Relaxed structures: Sc4Rh2PtGa

One point defect at a time was put into Sc4Rh2PtGa: Sc vacancy (14-fold site); Ga vacancy. The perfect cell has 32 atoms. Its lattice was held, and the atoms relaxed.

Sc4Rh2PtGa (R-3m), relaxed in r2SCAN:
{"group": "R-3m", "cell": {"a": 4.607, "c": 22.723}, "sites": [["Ga", "3b", 0, 0, 0.5], ["Pt", "3a", 0, 0, 0], ["Rh", "6c", 0, 0, 0.2498], ["Sc", "6c", 0, 0, 0.1232], ["Sc", "6c", 0, 0, 0.3737]]}

Sc4Rh2PtGa (R-3m), relaxed in PBEsol:
{"group": "R-3m", "cell": {"a": 4.572, "c": 22.549}, "sites": [["Ga", "3b", 0, 0, 0.5], ["Pt", "3a", 0, 0, 0], ["Rh", "6c", 0, 0, 0.25], ["Sc", "6c", 0, 0, 0.1232], ["Sc", "6c", 0, 0, 0.3737]]}

Sc4Rh2PtGa (R-3m), relaxed in r2SCAN+SOC:
{"group": "R-3m", "cell": {"a": 4.606, "c": 22.719}, "sites": [["Ga", "3b", 0, 0, 0.5], ["Pt", "3a", 0, 0, 0], ["Rh", "6c", 0, 0, 0.2499], ["Sc", "6c", 0, 0, 0.1231], ["Sc", "6c", 0, 0, 0.3736]]}

A neutral Sc vacancy (14-fold site) in Sc4Rh2PtGa (R-3m), 32-atom cell, relaxed in r2SCAN:
{"group": "R3m", "cell": {"a": 9.214, "c": 22.723}, "sites": [["Ga", "3a", 0, 0, 0.1229], ["Ga", "9b", 0.17, 0.34, 0.3306], ["Pt", "3a", 0, 0, 0.4964], ["Pt", "9b", 0.1668, 0.3336, 0.8288], ["Rh", "3a", 0, 0, 0.2448], ["Rh", "3a", 0, 0, 0.7435], ["Rh", "9b", 0.0036, 0.5018, 0.2456], ["Rh", "9b", 0.1678, 0.3357, 0.08], ["Sc", "3a", 0, 0, 0.3723], ["Sc", "3a", 0, 0, 0.6198], ["Sc", "3a", 0, 0, 0.872], ["Sc", "9b", 0.0043, 0.5022, 0.619], ["Sc", "9b", 0.0053, 0.5027, 0.8689], ["Sc", "9b", 0.1677, 0.3353, 0.4551], ["Sc", "9b", 0.1822, 0.3645, 0.706]]}

A neutral Sc vacancy (14-fold site) in Sc4Rh2PtGa (R-3m), 32-atom cell, relaxed in PBEsol:
{"group": "R3m", "cell": {"a": 9.143, "c": 22.549}, "sites": [["Ga", "3a", 0, 0, 0.3772], ["Ga", "9b", 0.0064, 0.5032, 0.5027], ["Pt", "3a", 0, 0, 0.0036], ["Pt", "9b", 0.0006, 0.5003, 0.0046], ["Rh", "3a", 0, 0, 0.2549], ["Rh", "3a", 0, 0, 0.7559], ["Rh", "9b", 0.0028, 0.5014, 0.753], ["Rh", "9b", 0.1687, 0.3374, 0.5882], ["Sc", "3a", 0, 0, 0.1278], ["Sc", "3a", 0, 0, 0.628], ["Sc", "3a", 0, 0, 0.8801], ["Sc", "9b", 0.0022, 0.5011, 0.3783], ["Sc", "9b", 0.0312, 0.5156, 0.1275], ["Sc", "9b", 0.1691, 0.3382, 0.2143], ["Sc", "9b", 0.1692, 0.3384, 0.9642]]}

A neutral Sc vacancy (14-fold site) in Sc4Rh2PtGa (R-3m), 32-atom cell, relaxed in r2SCAN+SOC:
{"group": "R3m", "cell": {"a": 9.211, "c": 22.719}, "sites": [["Ga", "3a", 0, 0, 0.6231], ["Ga", "9b", 0.17, 0.3401, 0.8306], ["Pt", "3a", 0, 0, 0.9964], ["Pt", "9b", 0.167, 0.3339, 0.3287], ["Rh", "3a", 0, 0, 0.2436], ["Rh", "3a", 0, 0, 0.7446], ["Rh", "9b", 0.0036, 0.5018, 0.7455], ["Rh", "9b", 0.1677, 0.3355, 0.5802], ["Sc", "3a", 0, 0, 0.1198], ["Sc", "3a", 0, 0, 0.3718], ["Sc", "3a", 0, 0, 0.8722], ["Sc", "9b", 0.0042, 0.5021, 0.1189], ["Sc", "9b", 0.0052, 0.5026, 0.3689], ["Sc", "9b", 0.1677, 0.3354, 0.9551], ["Sc", "9b", 0.1822, 0.3645, 0.206]]}

A neutral Ga vacancy in Sc4Rh2PtGa (R-3m), 32-atom cell, relaxed in r2SCAN:
{"group": "R-3m", "cell": {"a": 9.214, "c": 22.723}, "sites": [["Ga", "9e", 0, 0.5, 0], ["Pt", "3b", 0, 0, 0.5], ["Pt", "9d", 0, 0.5, 0.5], ["Rh", "6c", 0, 0, 0.2516], ["Rh", "18h", 0.0028, 0.5014, 0.2493], ["Sc", "6c", 0, 0, 0.1243], ["Sc", "6c", 0, 0, 0.3767], ["Sc", "18h", 0.0017, 0.5009, 0.874], ["Sc", "18h", 0.0117, 0.5059, 0.6245]]}

A neutral Ga vacancy in Sc4Rh2PtGa (R-3m), 32-atom cell, relaxed in PBEsol:
{"group": "R-3m", "cell": {"a": 9.143, "c": 22.549}, "sites": [["Ga", "9e", 0, 0.5, 0], ["Pt", "3b", 0, 0, 0.5], ["Pt", "9d", 0, 0.5, 0.5], ["Rh", "6c", 0, 0, 0.2512], ["Rh", "18h", 0.0033, 0.5017, 0.2489], ["Sc", "6c", 0, 0, 0.1242], ["Sc", "6c", 0, 0, 0.3766], ["Sc", "18h", 0.0019, 0.5009, 0.8741], ["Sc", "18h", 0.012, 0.506, 0.6245]]}

A neutral Ga vacancy in Sc4Rh2PtGa (R-3m), 32-atom cell, relaxed in r2SCAN+SOC:
{"group": "R-3m", "cell": {"a": 9.211, "c": 22.719}, "sites": [["Ga", "9e", 0, 0.5, 0], ["Pt", "3b", 0, 0, 0.5], ["Pt", "9d", 0, 0.5, 0.5], ["Rh", "6c", 0, 0, 0.2514], ["Rh", "18h", 0.0028, 0.5014, 0.2492], ["Sc", "6c", 0, 0, 0.1243], ["Sc", "6c", 0, 0, 0.3767], ["Sc", "18h", 0.0017, 0.5008, 0.874], ["Sc", "18h", 0.0117, 0.5059, 0.6244]]}
